Relaxed structures: ZrTiSe4

Sheets with different numbers of (100) layers were taken from layered ZrTiSe4, stacked as in the bulk. Each sheet stands free in vacuum, and its atoms and in-plane lattice relaxed.

ZrTiSe4 (P2/m), relaxed in PBE+D3(BJ) (VASP):
{"group": "P2/m", "cell": {"a": 5.928, "b": 3.613, "c": 6.265, "beta": 90.07}, "sites": [["Se", "2m", 0.2707, 0, 0.3214], ["Se", "2n", 0.2614, 0.5, 0.8456], ["Ti", "1a", 0, 0, 0], ["Zr", "1f", 0, 0.5, 0.5]]}

A sheet of ZrTiSe4 (P2/m), 1 layer, relaxed in PBE+D3(BJ) (VASP):
6
Lattice="3.6231 0 0 0 6.2762 0 0 0 16.2078" pbc="T T F"
Se 1.812 0.971 6.548
Se 0 4.262 6.496
Ti 0 0 8.104
Zr 1.812 3.138 8.104
Se 0 2.014 9.712
Se 1.812 5.305 9.66

A sheet of ZrTiSe4 (P2/m), 1 layer, relaxed in LDA (CP2K):
6
Lattice="3.5793 0 0 0 6.201 0 0 0 16.2078" pbc="T T F"
Se 0 4.214 6.522
Se 1.79 0.957 6.573
Ti 0 0 8.104
Zr 1.79 3.101 8.104
Se 1.79 5.244 9.634
Se 0 1.987 9.686

A sheet of ZrTiSe4 (P2/m), 2 layers, relaxed in PBE+D3(BJ) (VASP):
12
Lattice="3.616 0 0 0 6.2641 0 0 0 22.1355" pbc="T T F"
Se 1.808 0.963 6.517
Se 0 4.256 6.462
Ti 0 0.001 8.089
Zr 1.808 3.127 8.065
Se 1.808 5.288 9.627
Se 0 2.014 9.679
Se 1.808 0.969 12.508
Se 0 4.243 12.457
Ti 0 6.256 14.047
Zr 1.808 3.13 14.071
Se 1.808 5.294 15.619
Se 0 2.001 15.674

A sheet of ZrTiSe4 (P2/m), 2 layers, relaxed in LDA (CP2K):
12
Lattice="3.578 0 0 0 6.1992 0 0 0 22.1355" pbc="T T F"
Se 0 4.219 6.511
Se 1.789 0.949 6.566
Ti 0 0.003 8.113
Zr 1.789 3.095 8.083
Se 1.789 5.235 9.631
Se 0 1.993 9.679
Se 1.789 0.958 12.505
Se 0 4.2 12.456
Ti 0 6.189 14.023
Zr 1.789 3.097 14.053
Se 0 1.974 15.625
Se 1.789 5.243 15.57

A sheet of ZrTiSe4 (P2/m), 3 layers, relaxed in PBE+D3(BJ) (VASP):
18
Lattice="3.6141 0 0 0 6.2608 0 0 0 28.0632" pbc="T T F"
Se 0 4.253 6.443
Se 1.807 0.961 6.497
Zr 1.807 3.124 8.046
Ti 0 0.001 8.071
Se 1.807 5.284 9.609
Se 0 2.012 9.661
Se 0 4.243 12.425
Se 1.807 0.962 12.479
Zr 1.807 3.123 14.032
Ti 0 6.254 14.032
Se 0 2.003 15.638
Se 1.807 5.285 15.584
Se 0 4.235 18.402
Se 1.807 0.962 18.454
Zr 1.807 3.123 20.017
Ti 0 6.246 19.992
Se 0 1.994 21.62
Se 1.807 5.286 21.567

A sheet of ZrTiSe4 (P2/m), 3 layers, relaxed in LDA (CP2K):
18
Lattice="3.5775 0 0 0 6.1987 0 0 0 28.0632" pbc="T T F"
Se 0 4.217 6.502
Se 1.789 0.948 6.556
Ti 0 0.002 8.105
Zr 1.789 3.093 8.073
Se 1.789 5.233 9.622
Se 0 1.991 9.67
Se 0 4.204 12.445
Se 1.789 0.951 12.498
Zr 1.789 3.092 14.032
Ti 0 6.192 14.032
Se 0 1.98 15.618
Se 1.789 5.234 15.565
Se 1.789 0.952 18.442
Se 0 4.194 18.393
Zr 1.789 3.091 19.99
Ti 0 6.182 19.958
Se 1.789 5.237 21.507
Se 0 1.968 21.561
